Relaxed structures: NiAl

The crystal structure of NiAl was changed from CsCl type to C2/m or Pmmn. The composition was held, and the atoms and the lattice relaxed within each structure's symmetry.

NiAl (C2/m), relaxed in r2SCAN (VASP):
{"group": "C2/m", "cell": {"a": 8.703, "b": 2.834, "c": 4.052, "beta": 107.3}, "sites": [["Al", "4i", 0.1164, 0.5, 0.8188], ["Ni", "4i", 0.1224, 0, 0.3234]]}

NiAl (C2/m), relaxed in PBEsol (VASP):
{"group": "C2/m", "cell": {"a": 8.701, "b": 2.836, "c": 4.052, "beta": 107.15}, "sites": [["Al", "4i", 0.1161, 0.5, 0.8178], ["Ni", "4i", 0.123, 0, 0.3231]]}

NiAl (Pmmn), relaxed in LDA (Quantum ESPRESSO):
{"group": "Pmmn", "origin": 2, "cell": {"a": 2.834, "b": 12.199, "c": 4.001}, "sites": [["Al", "2b", 0.25, 0.75, 0.4048], ["Al", "4e", 0.25, 0.5889, 0.9007], ["Ni", "2a", 0.25, 0.25, 0.095], ["Ni", "4e", 0.25, 0.0863, 0.5988]]}
